Relaxed structures: YFBr2

In a sheet of YFBr2, one Br atom in 18 was replaced by Te or I. All runs used one cell of 36 atoms, in which the atoms and the in-plane lattice relaxed.

A sheet of YFBr2, relaxed in r2SCAN+rVV10:
36
Lattice="12.2441 0 0 0 12.9215 0 0 0 16.8747" pbc="T T F"
Br 2.041 0 6.51
Br 6.122 0 6.51
Br 10.203 0 6.51
Br 2.041 4.307 6.51
Br 6.122 4.307 6.51
Br 10.203 4.307 6.51
Br 2.041 8.614 6.51
Br 6.122 8.614 6.51
Br 10.203 8.614 6.51
Y 0 0 8.437
Y 4.081 0 8.437
Y 8.163 0 8.437
F 0 2.154 8.437
F 4.081 2.154 8.437
F 8.163 2.154 8.437
Y 0 4.307 8.437
Y 4.081 4.307 8.437
Y 8.163 4.307 8.437
F 0 6.461 8.437
F 4.081 6.461 8.437
F 8.163 6.461 8.437
Y 0 8.614 8.437
Y 4.081 8.614 8.437
Y 8.163 8.614 8.437
F 0 10.768 8.437
F 4.081 10.768 8.437
F 8.163 10.768 8.437
Br 2.041 0 10.365
Br 6.122 0 10.365
Br 10.203 0 10.365
Br 2.041 4.307 10.365
Br 6.122 4.307 10.365
Br 10.203 4.307 10.365
Br 2.041 8.614 10.365
Br 6.122 8.614 10.365
Br 10.203 8.614 10.365

Te substituting for Br in a sheet of YFBr2, 1 in 18, spin-polarized, relaxed in HSE06:
36
Lattice="12.415 0 0 0 12.9541 0 0 0 16.8747" pbc="T T F"
Te 2.069 0 6.167
Br 2.069 4.222 6.496
Br 6.224 4.3 6.526
Br 10.329 4.3 6.526
Br 2.069 8.732 6.496
Br 6.224 8.654 6.526
Br 10.329 8.654 6.526
Br 6.27 0 6.594
Br 10.284 0 6.594
F 0.002 2.161 8.441
F 4.136 2.161 8.441
Y 4.141 4.317 8.418
Y 12.413 4.317 8.418
F 0.028 6.477 8.364
F 4.111 6.477 8.364
F 8.277 6.477 8.447
Y 4.141 8.637 8.418
Y 12.413 8.637 8.418
F 0.002 10.793 8.441
F 4.136 10.793 8.441
Y 4.162 0 8.46
Y 12.391 0 8.46
F 8.277 2.165 8.531
Y 8.277 4.317 8.455
Y 8.277 8.637 8.455
F 8.277 10.789 8.531
Y 8.277 0 8.55
Br 2.069 0 10.345
Br 2.069 4.348 10.324
Br 6.186 4.352 10.347
Br 10.367 4.352 10.347
Br 2.069 8.606 10.324
Br 6.186 8.602 10.347
Br 10.367 8.602 10.347
Br 6.19 0 10.431
Br 10.364 0 10.431

Te substituting for Br in a sheet of YFBr2, 1 in 18, spin-polarized, relaxed in PBEsol:
36
Lattice="12.2239 0 0 0 12.8798 0 0 0 16.8747" pbc="T T F"
Te 2.037 0 6.246
Br 2.037 4.03 6.467
Br 6.134 4.239 6.5
Br 10.164 4.239 6.5
Br 6.134 8.641 6.5
Br 10.164 8.641 6.5
Br 2.037 8.85 6.467
Br 6.173 0 6.649
Br 10.126 0 6.649
F 0.069 6.44 8.249
F 4.006 6.44 8.249
Y 4.076 4.291 8.383
Y 8.149 4.292 8.435
Y 12.222 4.291 8.383
F 8.149 6.44 8.39
Y 4.076 8.589 8.383
Y 8.149 8.588 8.435
Y 12.222 8.589 8.383
Y 4.098 0 8.52
Y 12.201 0 8.52
F 4.09 2.15 8.491
F 12.208 2.15 8.491
F 4.09 10.73 8.491
F 12.208 10.73 8.491
Y 8.149 0 8.604
F 8.149 2.155 8.573
F 8.149 10.725 8.573
Br 2.037 4.379 10.287
Br 6.082 4.385 10.316
Br 10.217 4.385 10.316
Br 2.037 8.501 10.287
Br 6.082 8.495 10.316
Br 10.217 8.495 10.316
Br 2.037 0 10.407
Br 6.099 0 10.489
Br 10.199 0 10.489

Te substituting for Br in a sheet of YFBr2, 1 in 18, spin-polarized, relaxed in r2SCAN:
36
Lattice="12.3711 0 0 0 12.9526 0 0 0 16.8747" pbc="T T F"
Te 2.062 0 6.178
Br 2.062 4.183 6.478
Br 6.203 4.287 6.509
Br 10.292 4.287 6.509
Br 6.203 8.666 6.509
Br 10.292 8.666 6.509
Br 2.062 8.77 6.478
Br 6.255 0 6.61
Br 10.24 0 6.61
F 0.039 6.476 8.331
F 4.085 6.476 8.331
Y 4.126 4.316 8.407
Y 8.247 4.316 8.446
Y 12.369 4.316 8.407
F 8.247 6.476 8.426
Y 4.126 8.636 8.407
Y 8.247 8.636 8.446
Y 12.369 8.636 8.407
Y 4.148 0 8.476
Y 12.347 0 8.476
F -0.001 2.161 8.452
F 4.125 2.161 8.452
F 8.247 2.165 8.549
F -0.001 10.792 8.452
F 4.125 10.792 8.452
F 8.247 10.788 8.549
Y 8.247 0 8.58
Br 2.062 4.361 10.32
Br 6.163 4.368 10.344
Br 10.332 4.368 10.344
Br 2.062 8.592 10.32
Br 6.163 8.585 10.344
Br 10.332 8.585 10.344
Br 2.062 0 10.369
Br 6.163 0 10.462
Br 10.332 0 10.462

Te substituting for Br in a sheet of YFBr2, 1 in 18, spin-polarized, relaxed in r2SCAN+rVV10:
36
Lattice="12.2912 0 0 0 12.913 0 0 0 16.8747" pbc="T T F"
Te 2.049 0 6.171
Br 2.049 4.161 6.482
Br 6.16 4.278 6.509
Br 10.229 4.278 6.509
Br 6.16 8.635 6.509
Br 10.229 8.635 6.509
Br 2.049 8.752 6.482
Br 6.213 0 6.594
Br 10.176 0 6.594
F 0.047 6.457 8.336
F 4.05 6.457 8.336
Y 4.099 4.303 8.414
Y 8.194 4.304 8.446
Y 12.29 4.303 8.414
F 8.194 6.457 8.427
Y 4.099 8.61 8.414
Y 8.194 8.61 8.446
Y 12.29 8.61 8.414
Y 4.12 0 8.468
Y 12.268 0 8.468
F 4.101 2.155 8.453
F 8.194 2.158 8.54
F 12.287 2.155 8.453
F 4.101 10.758 8.453
F 8.194 10.755 8.54
F 12.287 10.758 8.453
Y 8.194 0 8.566
Br 2.049 4.344 10.332
Br 2.049 8.569 10.332
Br 2.049 0 10.366
Br 6.126 4.355 10.351
Br 10.263 4.355 10.351
Br 6.126 8.558 10.351
Br 10.263 8.558 10.351
Br 6.126 0 10.454
Br 10.263 0 10.454

I substituting for Br in a sheet of YFBr2, 1 in 18, relaxed in HSE06:
36
Lattice="12.4017 0 0 0 12.9601 0 0 0 16.8747" pbc="T T F"
I 2.067 0 6.202
Br 6.238 0 6.513
Br 10.298 0 6.513
Br 2.067 4.342 6.542
Br 6.205 4.325 6.542
Br 10.331 4.325 6.542
Br 2.067 8.618 6.542
Br 6.205 8.635 6.542
Br 10.331 8.635 6.542
Y 4.164 0 8.408
Y 12.371 0 8.408
F 4.149 2.16 8.436
F 12.387 2.16 8.436
F 4.149 10.8 8.436
F 12.387 10.8 8.436
Y 8.268 0 8.455
F 8.268 2.161 8.462
Y 4.135 4.32 8.453
Y 8.268 4.32 8.459
Y 12.4 4.32 8.453
F 4.139 6.48 8.462
F 8.268 6.48 8.464
F 12.396 6.48 8.462
Y 4.135 8.64 8.453
Y 8.268 8.64 8.459
Y 12.4 8.64 8.453
F 8.268 10.8 8.462
Br 2.067 0 10.28
Br 6.193 0 10.355
Br 10.342 0 10.355
Br 2.067 4.306 10.365
Br 6.199 4.317 10.37
Br 10.337 4.317 10.37
Br 6.199 8.643 10.37
Br 10.337 8.643 10.37
Br 2.067 8.654 10.365

I substituting for Br in a sheet of YFBr2, 1 in 18, relaxed in PBEsol:
36
Lattice="12.2128 0 0 0 12.9009 0 0 0 16.8747" pbc="T T F"
I 2.035 0 6.221
Br 6.138 0 6.518
Br 10.146 0 6.518
Br 2.035 4.31 6.541
Br 6.108 4.302 6.539
Br 10.176 4.302 6.539
Br 2.035 8.591 6.541
Br 6.108 8.599 6.539
Br 10.176 8.599 6.539
Y 4.1 0 8.419
Y 12.184 0 8.419
F 4.086 2.15 8.445
F 12.197 2.15 8.445
F 4.086 10.751 8.445
F 12.197 10.751 8.445
Y 8.142 0 8.454
F 8.142 2.151 8.459
Y -0.001 4.3 8.451
Y 4.072 4.3 8.451
Y 8.142 4.301 8.453
F 4.074 6.45 8.455
F 8.142 6.45 8.453
F 12.21 6.45 8.455
Y -0.001 8.601 8.451
Y 4.072 8.601 8.451
Y 8.142 8.6 8.453
F 8.142 10.75 8.459
Br 2.035 0 10.292
Br 6.104 0 10.358
Br 10.18 0 10.358
Br 2.035 4.291 10.362
Br 6.106 4.303 10.365
Br 10.177 4.303 10.365
Br 2.035 8.61 10.362
Br 6.106 8.598 10.365
Br 10.177 8.598 10.365

I substituting for Br in a sheet of YFBr2, 1 in 18, relaxed in r2SCAN:
36
Lattice="12.3597 0 0 0 12.9627 0 0 0 16.8747" pbc="T T F"
I 2.06 0 6.196
Br 6.219 0 6.51
Br 10.26 0 6.51
Br 2.06 4.345 6.535
Br 6.182 4.323 6.533
Br 10.298 4.323 6.533
Br 2.06 8.618 6.535
Br 6.182 8.64 6.533
Br 10.298 8.64 6.533
Y 4.15 0 8.41
Y 12.33 0 8.41
F 4.135 2.161 8.439
F 12.344 2.161 8.439
F 4.135 10.802 8.439
F 12.344 10.802 8.439
Y 8.24 0 8.461
F 8.24 2.161 8.464
Y 4.121 4.321 8.453
Y 8.24 4.321 8.455
Y 12.358 4.321 8.453
F 4.126 6.481 8.461
F 8.24 6.481 8.457
F 12.353 6.481 8.461
Y 4.121 8.642 8.453
Y 8.24 8.642 8.455
Y 12.358 8.642 8.453
F 8.24 10.802 8.464
Br 2.06 0 10.29
Br 6.171 0 10.365
Br 10.309 0 10.365
Br 2.06 4.308 10.372
Br 6.179 4.321 10.375
Br 10.3 4.321 10.375
Br 6.179 8.642 10.375
Br 10.3 8.642 10.375
Br 2.06 8.654 10.372

I substituting for Br in a sheet of YFBr2, 1 in 18, relaxed in r2SCAN+rVV10:
36
Lattice="12.2793 0 0 0 12.9221 0 0 0 16.8747" pbc="T T F"
I 2.047 0 6.195
Br 6.18 0 6.506
Br 10.193 0 6.506
Br 2.047 4.332 6.531
Br 6.142 4.31 6.53
Br 10.23 4.31 6.53
Br 2.047 8.59 6.531
Br 6.142 8.612 6.53
Br 10.23 8.612 6.53
Y 4.122 0 8.409
Y 12.25 0 8.409
F 4.109 2.154 8.438
F 12.264 2.154 8.438
F 4.109 10.768 8.438
F 12.264 10.768 8.438
Y 8.186 0 8.462
F 8.186 2.154 8.464
Y 4.095 4.308 8.452
Y 8.186 4.308 8.456
Y 12.278 4.308 8.452
F 4.1 6.461 8.462
F 8.186 6.461 8.459
F 12.272 6.461 8.462
Y 4.095 8.615 8.452
Y 8.186 8.615 8.456
Y 12.278 8.615 8.452
F 8.186 10.768 8.464
Br 2.047 0 10.294
Br 6.129 0 10.368
Br 10.243 0 10.368
Br 2.047 4.293 10.374
Br 6.139 4.306 10.379
Br 10.234 4.306 10.379
Br 2.047 8.629 10.374
Br 6.139 8.616 10.379
Br 10.234 8.616 10.379
